Relaxed structures: Pb2ZrTiO6

In Pb2ZrTiO6, every Pb atom was replaced by Ge, Sn or Ba. Each began in the structure of Pb2ZrTiO6, and the atoms and the lattice relaxed within its symmetry.

Pb2ZrTiO6 (Amm2), relaxed in PBE (VASP):
{"group": "Amm2", "cell": {"a": 8.011, "b": 5.851, "c": 6.058}, "sites": [["O", "4c", 0.2624, 0, 0.5578], ["O", "4d", 0, 0.237, 0.7944], ["O", "4e", 0.5, 0.2484, 0.3024], ["Pb", "4c", 0.2592, 0, 0.9537], ["Ti", "2b", 0.5, 0, 0.4858], ["Zr", "2a", 0, 0, 0.5114]]}

Ge2ZrTiO6 (Amm2), unstable to distortion according to a learned potential, relaxed in PBE (VASP):
{"group": "Amm2", "cell": {"a": 7.761, "b": 5.731, "c": 6.178}, "sites": [["Ge", "4c", 0.2621, 0, 0.8985], ["O", "4c", 0.2641, 0, 0.5873], ["O", "4d", 0, 0.2313, 0.8014], ["O", "4e", 0.5, 0.2402, 0.8221], ["Ti", "2b", 0.5, 0, 0.4906], ["Zr", "2a", 0, 0, 0.5048]]}

Sn2ZrTiO6 (Amm2), unstable to distortion according to a learned potential, relaxed in PBE (VASP):
{"group": "Amm2", "cell": {"a": 7.891, "b": 5.849, "c": 6.138}, "sites": [["O", "4c", 0.2629, 0, 0.5708], ["O", "4d", 0, 0.2324, 0.798], ["O", "4e", 0.5, 0.2453, 0.8145], ["Sn", "4c", 0.2589, 0, 0.9294], ["Ti", "2b", 0.5, 0, 0.4858], ["Zr", "2a", 0, 0, 0.5029]]}

Ba2ZrTiO6 (Amm2), relaxed in PBE (VASP):
{"group": "Amm2", "cell": {"a": 8.151, "b": 5.916, "c": 5.961}, "sites": [["Ba", "4c", 0.258, 0, 0.0093], ["O", "4c", 0.2611, 0, 0.5347], ["O", "4d", 0, 0.25, 0.274], ["O", "4e", 0.5, 0.2382, 0.2863], ["Ti", "2b", 0.5, 0, 0.486], ["Zr", "2a", 0, 0, 0.5196]]}

Ba2ZrTiO6 (Amm2), held on the lattice of Pb2ZrTiO6, relaxed in PBE (VASP):
{"group": "Amm2", "cell": {"a": 8.011, "b": 5.851, "c": 6.058}, "sites": [["Ba", "4c", 0.2576, 0, 0.007], ["O", "4c", 0.2614, 0, 0.5383], ["O", "4d", 0, 0.2497, 0.2746], ["O", "4e", 0.5, 0.2387, 0.286], ["Ti", "2b", 0.5, 0, 0.4833], ["Zr", "2a", 0, 0, 0.519]]}
